Relaxed structures: Zr2TiC2

Films of Zr2TiC2 with (010) faces were cut to different thicknesses. Each has the bulk's composition, and bare surfaces. Indices refer to the conventional cell of the ordered crystal (C2/m). The in-plane lattice was held at the bulk's, and all atoms relaxed.

Zr2TiC2 (C2/m), relaxed in PBEsol:
{"group": "C2/m", "cell": {"a": 10.308, "b": 4.656, "c": 6.391, "beta": 112.4}, "sites": [["C", "4i", 0.0036, 0.5, 0.2651], ["C", "4i", 0.1712, 0, 0.0908], ["Ti", "4i", 0.153, 0.5, 0.5965], ["Zr", "4i", 0.0154, 0, 0.2514], ["Zr", "4i", 0.1685, 0.5, 0.087]]}

The (010) surface of Zr2TiC2 (C2/m), 4.7 Å film, relaxed in r2SCAN:
20
Lattice="9.9077 0.0238 0 -1.5943 6.2443 0 0 0 15.3281" pbc="T T F"
C 9.471 1.638 6.523
Zr 4.677 1.671 6.543
C 2.611 2.611 6.511
C 5.702 3.657 6.511
C -1.157 4.63 6.523
Zr 3.637 4.598 6.543
Zr 1.528 0.502 6.567
Zr 6.785 5.766 6.567
Ti 7.721 2.855 6.656
Ti 0.593 3.413 6.656
Ti 6.344 0.303 8.672
Ti 1.97 5.965 8.672
C 1.546 0.523 8.818
C 4.594 1.52 8.805
Zr 9.388 1.487 8.785
Zr 2.628 2.632 8.761
Zr 5.685 3.636 8.761
C 3.72 4.748 8.805
Zr -1.074 4.781 8.785
C 6.768 5.745 8.818

The (010) surface of Zr2TiC2 (C2/m), 4.7 Å film, relaxed in PBEsol:
20
Lattice="9.8434 0 0 -1.5988 6.1879 0 0 0 15.3281" pbc="T T F"
C 9.408 1.6 6.532
C 2.59 2.58 6.513
C 5.655 3.608 6.513
C -1.164 4.588 6.532
Zr 1.516 0.497 6.577
Zr 4.637 1.64 6.554
Zr 3.608 4.548 6.554
Zr 6.728 5.691 6.577
Ti 7.656 2.798 6.669
Ti 0.589 3.39 6.669
Ti 6.31 0.296 8.659
Ti 1.935 5.892 8.659
C 1.533 0.514 8.816
C 4.557 1.494 8.796
Zr 9.329 1.454 8.774
Zr 2.606 2.597 8.751
Zr 5.639 3.591 8.751
Zr -1.084 4.734 8.774
C 3.687 4.694 8.796
C 6.712 5.674 8.816

The (010) surface of Zr2TiC2 (C2/m), 7.0 Å film, relaxed in r2SCAN:
30
Lattice="9.9077 0.0238 0 -1.5943 6.2443 0 0 0 17.6563" pbc="T T F"
C 9.467 1.652 6.462
C 2.602 2.619 6.453
Ti 7.715 2.855 6.525
Ti 0.599 3.413 6.525
C 5.712 3.649 6.453
C -1.154 4.617 6.462
Zr 1.525 0.511 6.589
Zr 4.671 1.681 6.59
Zr 3.643 4.587 6.59
Zr 6.789 5.757 6.589
Ti 6.368 0.324 8.828
C 1.553 0.523 8.828
C 4.628 1.546 8.828
Zr 9.368 1.53 8.828
Zr 2.589 2.647 8.828
Zr 5.725 3.622 8.828
Zr -1.054 4.739 8.828
C 3.685 4.723 8.828
C 6.76 5.745 8.828
Ti 1.946 5.944 8.828
Zr 1.525 0.511 11.068
Zr 4.671 1.681 11.066
Ti 7.715 2.855 11.131
Ti 0.599 3.413 11.131
Zr 3.643 4.587 11.066
Zr 6.789 5.757 11.068
C 9.467 1.652 11.195
C 2.602 2.619 11.203
C 5.712 3.649 11.203
C -1.154 4.617 11.195

The (010) surface of Zr2TiC2 (C2/m), 7.0 Å film, relaxed in PBEsol:
30
Lattice="9.8434 0 0 -1.5988 6.1879 0 0 0 17.6563" pbc="T T F"
C 9.404 1.613 6.485
C 2.583 2.59 6.471
C 5.661 3.597 6.471
C -1.159 4.575 6.485
Zr 1.513 0.506 6.605
Zr 4.628 1.646 6.611
Ti 7.651 2.795 6.565
Ti 0.593 3.392 6.565
Zr 3.617 4.541 6.611
Zr 6.732 5.682 6.605
Ti 6.33 0.312 8.828
C 1.542 0.515 8.828
C 4.591 1.518 8.828
Zr 9.314 1.493 8.828
Zr 2.57 2.612 8.828
Zr 5.674 3.576 8.828
Zr -1.069 4.695 8.828
C 3.653 4.669 8.828
C 6.703 5.673 8.828
Ti 1.914 5.876 8.828
Zr 4.628 1.646 11.046
Zr 3.617 4.541 11.046
Zr 1.513 0.506 11.051
Ti 7.651 2.795 11.091
Ti 0.593 3.392 11.091
Zr 6.732 5.682 11.051
C 9.404 1.613 11.171
C 2.583 2.59 11.185
C 5.661 3.597 11.185
C -1.159 4.575 11.171

The (010) surface of Zr2TiC2 (C2/m), 9.3 Å film, relaxed in r2SCAN:
40
Lattice="9.9077 0.0238 0 -1.5943 6.2443 0 0 0 19.9844" pbc="T T F"
C 2.6 2.614 6.443
C 5.713 3.654 6.443
C 9.468 1.652 6.468
Ti 7.717 2.856 6.543
Ti 0.597 3.413 6.543
C -1.155 4.616 6.468
Zr 1.523 0.51 6.572
Zr 4.678 1.69 6.569
Zr 3.635 4.579 6.569
Zr 6.791 5.758 6.572
Ti 6.37 0.342 8.742
Ti 1.944 5.926 8.742
C 1.562 0.516 8.785
C 4.625 1.529 8.803
Zr 9.368 1.515 8.849
Zr 2.602 2.639 8.841
Zr 5.711 3.629 8.841
C 3.688 4.739 8.803
Zr -1.054 4.753 8.849
C 6.751 5.752 8.785
Zr 1.554 0.495 11.143
Zr 4.697 1.643 11.135
Zr 3.617 4.625 11.135
Zr 6.759 5.773 11.143
C 9.439 1.629 11.182
C 2.595 2.618 11.199
Ti 7.695 2.816 11.242
Ti 0.619 3.452 11.242
C 5.719 3.651 11.199
C -1.126 4.639 11.182
Ti 6.348 0.302 13.441
Zr 9.386 1.468 13.415
Zr 2.634 2.624 13.412
Zr 5.68 3.644 13.412
Zr -1.073 4.8 13.415
Ti 1.966 5.966 13.441
C 1.557 0.52 13.541
C 4.596 1.506 13.516
C 3.717 4.762 13.516
C 6.757 5.748 13.541

The (010) surface of Zr2TiC2 (C2/m), 9.3 Å film, relaxed in PBEsol:
40
Lattice="9.8434 0 0 -1.5988 6.1879 0 0 0 19.9844" pbc="T T F"
C 9.407 1.615 6.504
C 2.583 2.582 6.476
C 5.662 3.606 6.476
C -1.162 4.573 6.504
Zr 1.513 0.502 6.601
Zr 4.639 1.652 6.598
Ti 7.652 2.794 6.571
Ti 0.593 3.394 6.571
Zr 3.606 4.535 6.598
Zr 6.732 5.686 6.601
Ti 6.333 0.331 8.766
C 1.548 0.506 8.8
C 4.59 1.505 8.815
Zr 2.583 2.604 8.85
Zr 5.662 3.584 8.85
C 3.655 4.683 8.815
C 6.697 5.682 8.8
Ti 1.912 5.857 8.766
Zr 9.315 1.482 8.86
Zr -1.071 4.705 8.86
Zr 1.539 0.49 11.135
Zr 4.65 1.611 11.125
Zr 3.594 4.576 11.125
Zr 6.705 5.698 11.135
C 9.376 1.589 11.17
C 2.574 2.588 11.185
Ti 7.633 2.763 11.219
Ti 0.611 3.425 11.219
C 5.67 3.6 11.185
C -1.131 4.598 11.17
Ti 6.314 0.3 13.413
Zr 9.327 1.441 13.386
Zr 2.61 2.592 13.384
Zr 5.635 3.596 13.384
Zr -1.082 4.746 13.386
Ti 1.931 5.888 13.413
C 1.54 0.512 13.508
C 4.559 1.479 13.48
C 3.685 4.709 13.48
C 6.705 5.676 13.508
